Relaxed structures: GeSb2SeTe3

In GeSb2SeTe3, every Sb atom was replaced by Sc or Bi. Each began in the structure of GeSb2SeTe3, and the atoms and the lattice relaxed within its symmetry.

GeSb2SeTe3 (Imm2), unstable to distortion according to a learned potential, relaxed in PBEsol (VASP):
{"group": "Imm2", "cell": {"a": 5.9, "b": 5.964, "c": 11.949}, "sites": [["Ge", "2a", 0, 0, 0.0154], ["Sb", "2a", 0, 0, 0.5154], ["Sb", "2b", 0, 0.5, 0.754], ["Se", "2b", 0, 0.5, 0.9861], ["Te", "2a", 0, 0, 0.2398], ["Te", "2a", 0, 0, 0.7504], ["Te", "2b", 0, 0.5, 0.4889]]}

GeSb2SeTe3 (Imm2), unstable to distortion according to a learned potential, relaxed in PBE (CP2K):
{"group": "Imm2", "cell": {"a": 6.036, "b": 6.113, "c": 12.406}, "sites": [["Ge", "2a", 0, 0, 0.0227], ["Sb", "2a", 0, 0, 0.5197], ["Sb", "2b", 0, 0.5, 0.7533], ["Se", "2b", 0, 0.5, 0.9801], ["Te", "2a", 0, 0, 0.2368], ["Te", "2a", 0, 0, 0.7447], ["Te", "2b", 0, 0.5, 0.4927]]}

GeSc2SeTe3 (Imm2), unstable to distortion according to a learned potential, relaxed in PBEsol (VASP):
{"group": "Imm2", "cell": {"a": 5.712, "b": 5.734, "c": 11.478}, "sites": [["Ge", "2a", 0, 0, 0.9981], ["Sc", "2a", 0, 0, 0.4995], ["Sc", "2b", 0, 0.5, 0.7593], ["Se", "2b", 0, 0.5, 0.9923], ["Te", "2a", 0, 0, 0.2521], ["Te", "2a", 0, 0, 0.7465], ["Te", "2b", 0, 0.5, 0.5022]]}

GeSc2SeTe3 (Imm2), unstable to distortion according to a learned potential, relaxed in r2SCAN (VASP):
{"group": "Imm2", "cell": {"a": 5.785, "b": 5.818, "c": 11.656}, "sites": [["Ge", "2a", 0, 0, 0.9945], ["Sc", "2a", 0, 0, 0.4989], ["Sc", "2b", 0, 0.5, 0.7601], ["Se", "2b", 0, 0.5, 0.9903], ["Te", "2a", 0, 0, 0.254], ["Te", "2a", 0, 0, 0.7462], ["Te", "2b", 0, 0.5, 0.5061]]}

GeSc2SeTe3 (Imm2), unstable to distortion according to a learned potential, relaxed in PBE (CP2K):
{"group": "Imm2", "cell": {"a": 5.799, "b": 5.824, "c": 11.807}, "sites": [["Ge", "2a", 0, 0, 0.9832], ["Sc", "2a", 0, 0, 0.4963], ["Sc", "2b", 0, 0.5, 0.7628], ["Se", "2b", 0, 0.5, 0.9914], ["Te", "2a", 0, 0, 0.2595], ["Te", "2a", 0, 0, 0.7444], ["Te", "2b", 0, 0.5, 0.5125]]}

GeBi2SeTe3 (Imm2), unstable to distortion according to a learned potential, relaxed in PBEsol (VASP):
{"group": "Imm2", "cell": {"a": 6.002, "b": 6.089, "c": 12.152}, "sites": [["Bi", "2a", 0, 0, 0.5162], ["Bi", "2b", 0, 0.5, 0.7553], ["Ge", "2a", 0, 0, 0.014], ["Se", "2b", 0, 0.5, 0.9896], ["Te", "2a", 0, 0, 0.2345], ["Te", "2a", 0, 0, 0.7539], ["Te", "2b", 0, 0.5, 0.4866]]}

GeBi2SeTe3 (Imm2), unstable to distortion according to a learned potential, relaxed in PBE (CP2K):
{"group": "Imm2", "cell": {"a": 6.131, "b": 6.243, "c": 12.643}, "sites": [["Bi", "2a", 0, 0, 0.5203], ["Bi", "2b", 0, 0.5, 0.7544], ["Ge", "2a", 0, 0, 0.0216], ["Se", "2b", 0, 0.5, 0.9825], ["Te", "2a", 0, 0, 0.2317], ["Te", "2a", 0, 0, 0.7476], ["Te", "2b", 0, 0.5, 0.4919]]}
